Relaxed structures: Co7NiSiGe3

In Co7NiSiGe3, one Ge atom in 6 (site 3 of 3) was replaced by Al or Ga. All runs used one cell of 24 atoms, in which the atoms and the lattice relaxed.

Co7NiSiGe3 (Pm), spin-polarized, relaxed in PBEsol:
{"group": "Pm", "cell": {"a": 4.923, "b": 3.741, "c": 7.112, "beta": 90.76}, "sites": [["Co", "1a", 0.3295, 0, 0.0667], ["Co", "1a", 0.83, 0, 0.4298], ["Co", "1a", 0.9562, 0, 0.7823], ["Co", "1b", 0.0339, 0.5, 0.2177], ["Co", "1b", 0.1782, 0.5, 0.5646], ["Co", "1b", 0.5439, 0.5, 0.2769], ["Co", "1b", 0.6746, 0.5, 0.939], ["Ge", "1a", 0.3001, 0, 0.3907], ["Ge", "1b", 0.1954, 0.5, 0.8985], ["Ge", "1b", 0.7068, 0.5, 0.6054], ["Ni", "1a", 0.4567, 0, 0.7234], ["Si", "1a", 0.7947, 0, 0.1052]]}

Al substituting for Ge (site 3 of 3) in Co7NiSiGe3 (Pm), 1 in 6, spin-polarized, relaxed in PBEsol:
24
Lattice="-4.8984 -3.7485 -0.03 4.8984 -3.7485 0.03 0.0428 -3.7485 7.116" pbc="T T T"
Co -1.598 -5.623 0.424
Co -1.582 -1.874 0.409
Al 0.93 -5.623 0.715
Ge 0.947 -1.874 0.721
Co -0.216 -7.517 1.585
Co -0.216 -3.728 1.585
Ni -2.671 -3.737 1.929
Ni 2.227 -3.761 1.959
Ge -1.406 -5.623 2.776
Ge 3.449 -5.623 2.823
Co -4.01 -5.623 3.069
Co 0.894 -5.623 3.129
Co -0.822 -7.493 4.06
Co -0.822 -3.752 4.06
Ge 1.503 -7.502 4.338
Ge 1.503 -3.743 4.338
Co -2.209 -5.623 5.15
Co 2.696 -5.623 5.163
Co 0.2 -9.371 5.532
Co 0.191 -5.623 5.558
Si -0.912 -7.515 6.397
Si 3.986 -7.479 6.427
Co -3.225 -7.518 6.608
Co 1.674 -7.476 6.638

Ga substituting for Ge (site 3 of 3) in Co7NiSiGe3 (Pm), 1 in 6, spin-polarized, relaxed in PBEsol:
24
Lattice="-4.9102 -3.7488 -0.033 4.9102 -3.7488 0.033 0.0472 -3.7488 7.1161" pbc="T T T"
Co -1.599 -5.623 0.424
Co -1.58 -1.874 0.408
Ga 0.948 -5.623 0.728
Ge 0.954 -1.874 0.723
Co -0.216 -7.517 1.574
Co -0.216 -3.729 1.574
Ni -2.669 -3.748 1.936
Ni 2.241 -3.749 1.969
Ge -1.411 -5.623 2.786
Ge 3.468 -5.623 2.825
Co -4.019 -5.623 3.072
Co 0.902 -5.623 3.128
Co -0.815 -7.497 4.054
Co -0.815 -3.749 4.054
Ge 1.509 -7.502 4.341
Ge 1.509 -3.744 4.341
Co -2.208 -5.623 5.143
Co 2.704 -5.623 5.17
Co 0.204 -9.372 5.544
Co 0.197 -5.623 5.558
Si -0.935 -7.508 6.379
Si 3.975 -7.487 6.412
Co -3.236 -7.515 6.607
Co 1.674 -7.48 6.64
